Orthorhombic Ta2Pd from first principles

The starting structure is a calculated one, made by putting other elements into a structure from the Materials Project or the Crystallography Open Database and relaxing it with the learned potential PET-OMat.

r2SCAN: meta-GGA DFT (our DFT code), gave the structure
HSE06: hybrid DFT (our DFT code), relaxed for itself
PBEsol: plane-wave DFT (our DFT code), relaxed for itself

Computing times, on virtual CPUs of a shared AMD EPYC server
Method | k-points | One run
r2SCAN (our DFT code) | 13×13×13 | 64 s on 1 CPU
r2SCAN (VASP) | 13×13×13 | not given
PBEsol (our DFT code) | 13×13×13 | 49 s on 1 CPU
r2SCAN (VASP, second run) | 13×13×13 | not given
HSE06 (our DFT code) | 11×11×11 | 32 s on 6 CPUs
RPA@r2SCAN (VASP) | n/a | not given
PBEsol+DMFT (w2dynamics) | 14×14×14 | not given
One run is the wall time to compute the 3-atom cell from scratch, at fixed geometry with those k-points, plus any analysis of its bands, orbitals and charges, which differs between methods. The RPA's time for a cell covers about twenty starts of its program, on the primitive cell and several k-meshes, which count as one run. DMFT's k-points and times are for primitive cells, which can have fewer atoms, and one run covers its bands and all the iterations of its loop.

HSE06 tends to make a metal's bands too wide and its moments too large, so a GGA is often nearer to measurement. The density of states is a broadened average over interpolated bands, and can be 20% or more from the value at the Fermi level itself.

data_Ta2Pd
_symmetry_space_group_name_H-M 'Fmmm'
_symmetry_Int_Tables_number 69
_cell_length_a 3.643
_cell_length_b 4.289
_cell_length_c 12.857
_cell_angle_alpha 90
_cell_angle_beta 90
_cell_angle_gamma 90
loop_
_atom_site_label
_atom_site_fract_x
_atom_site_fract_y
_atom_site_fract_z
Pd1 0 0 0
Ta1 0 0 0.3367

Formation energy (eV/atom): r2SCAN gives −0.230, HSE06 gives −0.297, PBEsol gives −0.248
Volume per atom (Å³): r2SCAN gives 16.74, HSE06 gives 16.73, PBEsol gives 16.43
Bulk modulus (GPa): HSE06 gives 212, PBEsol gives 219
Density of states at E_F (states/eV per atom): r2SCAN gives 0.75, HSE06 gives 0.68, PBEsol gives 0.75
Shear modulus (GPa): HSE06 gives 58, PBEsol gives 67
Debye temperature from elasticity (K): HSE06 gives 255, PBEsol gives 272

It has no band gap in r2SCAN, and the states at the Fermi level are mainly Ta d. It has none in HSE06 either. The force field EAM has no result, as it relaxes the parent to another structure. Dynamical mean-field theory (PBEsol+DMFT in w2dynamics; U = 5.1 eV and J = 0.7 eV on Pd d) describes the paramagnet at 600 K. Such results depend on U and J. The paramagnet is a Fermi liquid. It has a mass enhancement of 1.0 and no large unscreened d moment.

At 0 K, r2SCAN finds no imaginary vibration at the zone centre. The RPA's numerical error is about 5 meV per atom in a crystal with a clear gap and 15 in one without, or at times three times that, so it doesn't resolve smaller differences. In RPA@r2SCAN (VASP), at the r2SCAN geometry, this crystal's formation energy from the elements is −0.237 eV/atom.